Relaxed structures: W2MoS6

Sheets with different numbers of (001) layers were taken from layered W2MoS6, stacked as in the bulk. Indices refer to the conventional cell of the ordered crystal (Cm). On the hexagonal axes of the simpler crystal in which Mo and W aren't told apart, (001) is of the type {0001}. Each sheet stands free in vacuum, and its atoms and in-plane lattice relaxed.

W2MoS6 (Cm), relaxed in PBE+D3(BJ):
{"group": "Cm", "cell": {"a": 16.403, "b": 3.157, "c": 6.296, "beta": 106.83}, "sites": [["Mo", "2a", 0.3332, 0, 0.0019], ["S", "2a", 0.0826, 0, 0.7415], ["S", "2a", 0.1405, 0, 0.2628], ["S", "2a", 0.249, 0.5, 0.7418], ["S", "2a", 0.3069, 0.5, 0.2624], ["S", "2a", 0.4156, 0, 0.7418], ["S", "2a", 0.4734, 0, 0.2622], ["W", "2a", 0.0002, 0, 0.0019], ["W", "2a", 0.1673, 0.5, 0.002]]}

A sheet of W2MoS6 (Cm), 2 layers, relaxed in PBE+D3(BJ):
18
Lattice="8.354 0 0 -0.5966 3.1003 0 0 0 22.168" pbc="T T F"
S 3.581 0.689 6.487
S 0.598 1.723 6.488
S 5.963 2.755 6.485
W 0 0 8.059
W 5.362 1.032 8.06
Mo 2.392 2.068 8.059
S 3.58 0.689 9.629
S 0.598 1.723 9.628
S 5.963 2.755 9.631
S 5.371 1.034 12.539
S 2.389 2.067 12.539
S 7.754 3.1 12.537
W 1.79 0.345 14.107
W 7.153 1.377 14.107
Mo 4.182 2.412 14.108
S 5.371 1.034 15.68
S 2.388 2.067 15.679
S 7.754 3.1 15.682

A sheet of W2MoS6 (Cm), 3 layers, relaxed in PBE+D3(BJ):
27
Lattice="8.3533 0 0 -0.5966 3.1001 0 0 0 28.1943" pbc="T T F"
S 3.58 0.689 6.483
S 0.597 1.722 6.484
S 5.962 2.755 6.481
W 8.352 0 8.055
W 5.361 1.032 8.056
Mo 2.391 2.068 8.055
S 3.579 0.689 9.625
S 0.598 1.722 9.624
S 5.962 2.755 9.628
S 5.37 1.033 12.528
S 2.388 2.067 12.528
S 7.752 3.099 12.526
W 1.789 0.344 14.096
W 7.151 1.376 14.096
Mo 4.181 2.412 14.096
S 5.369 1.033 15.666
S 2.388 2.067 15.665
S 7.753 3.099 15.668
S 1.786 0.344 18.567
S 7.16 1.378 18.569
S 4.178 2.411 18.569
W 3.579 0.689 20.137
W 0.588 1.721 20.137
Mo 5.971 2.757 20.138
S 1.786 0.344 21.712
S 7.16 1.378 21.71
S 4.178 2.411 21.709
